Relaxed structures: HgCdS2

In HgCdS2, every S atom was replaced by Se or Te. Each began in the structure of HgCdS2, and the atoms and the lattice relaxed within its symmetry.

HgCdS2 (Cm), relaxed in LDA (VASP):
{"group": "Cm", "cell": {"a": 13.619, "b": 4.109, "c": 7.098, "beta": 100.08}, "sites": [["Cd", "2a", 0.0049, 0.5, 0.5139], ["Cd", "2a", 0.2541, 0, 0.7642], ["Hg", "2a", 0.0039, 0, 0.0111], ["Hg", "2a", 0.2548, 0.5, 0.2653], ["S", "2a", 0.0665, 0.5, 0.2019], ["S", "2a", 0.0676, 0, 0.6976], ["S", "2a", 0.3155, 0.5, 0.9487], ["S", "2a", 0.3185, 0, 0.4548]]}

HgCdS2 (Cm), relaxed in r2SCAN-L (VASP):
{"group": "Cm", "cell": {"a": 13.935, "b": 4.204, "c": 7.26, "beta": 100.07}, "sites": [["Cd", "2a", 0.0049, 0.5, 0.5143], ["Cd", "2a", 0.2544, 0, 0.765], ["Hg", "2a", 0.0038, 0, 0.0094], ["Hg", "2a", 0.2544, 0.5, 0.2659], ["S", "2a", 0.066, 0.5, 0.2022], ["S", "2a", 0.0682, 0, 0.6961], ["S", "2a", 0.315, 0.5, 0.9482], ["S", "2a", 0.319, 0, 0.4564]]}

HgCdS2 (Cm), relaxed in r2SCAN+D3(BJ)+SOC (our DFT code):
{"group": "Cm", "cell": {"a": 13.753, "b": 4.151, "c": 7.161, "beta": 100.11}, "sites": [["Cd", "2a", 0.0045, 0.5, 0.5132], ["Cd", "2a", 0.2542, 0, 0.7653], ["Hg", "2a", 0.0043, 0, 0.0112], ["Hg", "2a", 0.2546, 0.5, 0.2652], ["S", "2a", 0.0667, 0.5, 0.2007], ["S", "2a", 0.0674, 0, 0.6979], ["S", "2a", 0.3162, 0.5, 0.9502], ["S", "2a", 0.3178, 0, 0.4538]]}

HgCdS2 (Cm), relaxed in r2SCAN0 (our DFT code):
{"group": "Cm", "cell": {"a": 13.782, "b": 4.158, "c": 7.184, "beta": 100.07}, "sites": [["Cd", "2a", 0.0044, 0.5, 0.5137], ["Cd", "2a", 0.2542, 0, 0.7647], ["Hg", "2a", 0.0045, 0, 0.0119], ["Hg", "2a", 0.2548, 0.5, 0.2644], ["S", "2a", 0.0667, 0.5, 0.2014], ["S", "2a", 0.0673, 0, 0.6984], ["S", "2a", 0.3163, 0.5, 0.9496], ["S", "2a", 0.3176, 0, 0.4534]]}

HgCdSe2 (Cm), relaxed in r2SCAN+D3(BJ)+SOC (our DFT code):
{"group": "Cm", "cell": {"a": 14.343, "b": 4.329, "c": 7.473, "beta": 100.09}, "sites": [["Cd", "2a", 0.0045, 0.5, 0.5134], ["Cd", "2a", 0.2543, 0, 0.7649], ["Hg", "2a", 0.0043, 0, 0.0118], ["Hg", "2a", 0.2545, 0.5, 0.2647], ["Se", "2a", 0.0668, 0.5, 0.2008], ["Se", "2a", 0.0673, 0, 0.6984], ["Se", "2a", 0.3163, 0.5, 0.9501], ["Se", "2a", 0.3177, 0, 0.4533]]}

HgCdSe2 (Cm), relaxed in r2SCAN0 (our DFT code):
{"group": "Cm", "cell": {"a": 14.365, "b": 4.333, "c": 7.489, "beta": 100.04}, "sites": [["Cd", "2a", 0.0044, 0.5, 0.5138], ["Cd", "2a", 0.2542, 0, 0.7645], ["Hg", "2a", 0.0046, 0, 0.0124], ["Hg", "2a", 0.2547, 0.5, 0.264], ["Se", "2a", 0.0668, 0.5, 0.2014], ["Se", "2a", 0.0672, 0, 0.6988], ["Se", "2a", 0.3164, 0.5, 0.9497], ["Se", "2a", 0.3175, 0, 0.4528]]}

HgCdTe2 (Cm), relaxed in r2SCAN (our DFT code):
{"group": "Cm", "cell": {"a": 15.399, "b": 4.648, "c": 8.031, "beta": 100.08}, "sites": [["Cd", "2a", 0.0046, 0.5, 0.5137], ["Cd", "2a", 0.2544, 0, 0.7639], ["Hg", "2a", 0.0043, 0, 0.0132], ["Hg", "2a", 0.2544, 0.5, 0.2637], ["Te", "2a", 0.0669, 0.5, 0.2011], ["Te", "2a", 0.0672, 0, 0.6998], ["Te", "2a", 0.3166, 0.5, 0.9502], ["Te", "2a", 0.3174, 0, 0.4519]]}

HgCdTe2 (Cm), relaxed in LDA (VASP):
{"group": "Cm", "cell": {"a": 15.108, "b": 4.56, "c": 7.878, "beta": 100.08}, "sites": [["Cd", "2a", 0.0046, 0.5, 0.5139], ["Cd", "2a", 0.2543, 0, 0.7636], ["Hg", "2a", 0.0043, 0, 0.013], ["Hg", "2a", 0.2545, 0.5, 0.2638], ["Te", "2a", 0.0668, 0.5, 0.2015], ["Te", "2a", 0.0672, 0, 0.6997], ["Te", "2a", 0.3163, 0.5, 0.9496], ["Te", "2a", 0.3176, 0, 0.4523]]}

HgCdTe2 (Cm), relaxed in r2SCAN-L (VASP):
{"group": "Cm", "cell": {"a": 15.488, "b": 4.672, "c": 8.076, "beta": 100.09}, "sites": [["Cd", "2a", 0.0048, 0.5, 0.5133], ["Cd", "2a", 0.2538, 0, 0.7635], ["Hg", "2a", 0.0041, 0, 0.0127], ["Hg", "2a", 0.255, 0.5, 0.2645], ["Te", "2a", 0.0669, 0.5, 0.2019], ["Te", "2a", 0.0672, 0, 0.6986], ["Te", "2a", 0.3159, 0.5, 0.949], ["Te", "2a", 0.3181, 0, 0.4539]]}

HgCdTe2 (Cm), relaxed in r2SCAN+D3(BJ)+SOC (our DFT code):
{"group": "Cm", "cell": {"a": 15.279, "b": 4.611, "c": 7.967, "beta": 100.09}, "sites": [["Cd", "2a", 0.0044, 0.5, 0.5133], ["Cd", "2a", 0.2545, 0, 0.7642], ["Hg", "2a", 0.0045, 0, 0.0135], ["Hg", "2a", 0.2543, 0.5, 0.2635], ["Te", "2a", 0.067, 0, 0.7004], ["Te", "2a", 0.0671, 0.5, 0.2004], ["Te", "2a", 0.3169, 0, 0.451], ["Te", "2a", 0.317, 0.5, 0.9511]]}

HgCdTe2 (Cm), relaxed in r2SCAN0 (our DFT code):
{"group": "Cm", "cell": {"a": 15.303, "b": 4.615, "c": 7.985, "beta": 100.02}, "sites": [["Cd", "2a", 0.0042, 0.5, 0.5135], ["Cd", "2a", 0.2544, 0, 0.7642], ["Hg", "2a", 0.0047, 0, 0.0137], ["Hg", "2a", 0.2545, 0.5, 0.2631], ["Te", "2a", 0.0669, 0, 0.7005], ["Te", "2a", 0.0671, 0.5, 0.2006], ["Te", "2a", 0.3168, 0, 0.4508], ["Te", "2a", 0.3171, 0.5, 0.9509]]}

HgCdTe2 (Cm), relaxed in HSE06 (our DFT code):
{"group": "Cm", "cell": {"a": 15.394, "b": 4.644, "c": 8.033, "beta": 100.03}, "sites": [["Cd", "2a", 0.0044, 0.5, 0.5135], ["Cd", "2a", 0.2544, 0, 0.764], ["Hg", "2a", 0.0046, 0, 0.0135], ["Hg", "2a", 0.2545, 0.5, 0.2634], ["Te", "2a", 0.0669, 0, 0.7004], ["Te", "2a", 0.067, 0.5, 0.2007], ["Te", "2a", 0.3169, 0, 0.4511], ["Te", "2a", 0.317, 0.5, 0.9508]]}

HgCdSe2 (Cm), held on the lattice of HgCdS2, relaxed in r2SCAN (our DFT code):
{"group": "Cm", "cell": {"a": 13.85, "b": 4.18, "c": 7.217, "beta": 100.08}, "sites": [["Cd", "2a", 0.0031, 0.5, 0.4513], ["Cd", "2a", 0.2547, 0, 0.825], ["Hg", "2a", 0.2434, 0.5, 0.3369], ["Hg", "2a", 0.4933, 0.5, 0.9335], ["Se", "2a", 0.0699, 0.5, 0.1448], ["Se", "2a", 0.0755, 0, 0.6465], ["Se", "2a", 0.3206, 0.5, 0.0115], ["Se", "2a", 0.3252, 0, 0.5079]]}

HgCdSe2 (Cm), held on the lattice of HgCdS2, relaxed in PBEsol (our DFT code):
{"group": "Cm", "cell": {"a": 13.724, "b": 4.142, "c": 7.153, "beta": 100.07}, "sites": [["Cd", "2a", 0.0029, 0.5, 0.4486], ["Cd", "2a", 0.254, 0, 0.8274], ["Hg", "2a", 0.2437, 0.5, 0.3385], ["Hg", "2a", 0.4936, 0.5, 0.9326], ["Se", "2a", 0.0702, 0.5, 0.1416], ["Se", "2a", 0.0755, 0, 0.6435], ["Se", "2a", 0.3206, 0.5, 0.0143], ["Se", "2a", 0.3254, 0, 0.5111]]}

HgCdSe2 (Cm), held on the lattice of HgCdS2, relaxed in r2SCAN+D3(BJ)+SOC (our DFT code):
{"group": "Cm", "cell": {"a": 13.753, "b": 4.151, "c": 7.162, "beta": 100.11}, "sites": [["Cd", "2a", 0.0012, 0.5, 0.4393], ["Cd", "2a", 0.2528, 0, 0.8353], ["Hg", "2a", 0.242, 0.5, 0.3472], ["Hg", "2a", 0.4912, 0.5, 0.9226], ["Se", "2a", 0.0727, 0.5, 0.1362], ["Se", "2a", 0.0761, 0, 0.6393], ["Se", "2a", 0.3235, 0.5, 0.0212], ["Se", "2a", 0.3261, 0, 0.5163]]}

HgCdSe2 (Cm), held on the lattice of HgCdS2, relaxed in r2SCAN0 (our DFT code):
{"group": "Cm", "cell": {"a": 13.782, "b": 4.159, "c": 7.184, "beta": 100.07}, "sites": [["Cd", "2a", 0.0036, 0.5, 0.4658], ["Cd", "2a", 0.2553, 0, 0.8118], ["Hg", "2a", 0.2469, 0.5, 0.3197], ["Hg", "2a", 0.4979, 0.5, 0.9527], ["Se", "2a", 0.068, 0.5, 0.157], ["Se", "2a", 0.0729, 0, 0.657], ["Se", "2a", 0.319, 0.5, 0.9979], ["Se", "2a", 0.3221, 0, 0.4954]]}

HgCdSe2 (Cm), held on the lattice of HgCdS2, relaxed in HSE06 (our DFT code):
{"group": "Cm", "cell": {"a": 13.852, "b": 4.179, "c": 7.221, "beta": 100.06}, "sites": [["Cd", "2a", 0.0044, 0.5, 0.4856], ["Cd", "2a", 0.2555, 0, 0.7937], ["Hg", "2a", 0.0022, 0, 0.9766], ["Hg", "2a", 0.2509, 0.5, 0.2972], ["Se", "2a", 0.066, 0.5, 0.1744], ["Se", "2a", 0.0703, 0, 0.6721], ["Se", "2a", 0.3169, 0.5, 0.9786], ["Se", "2a", 0.3195, 0, 0.4792]]}
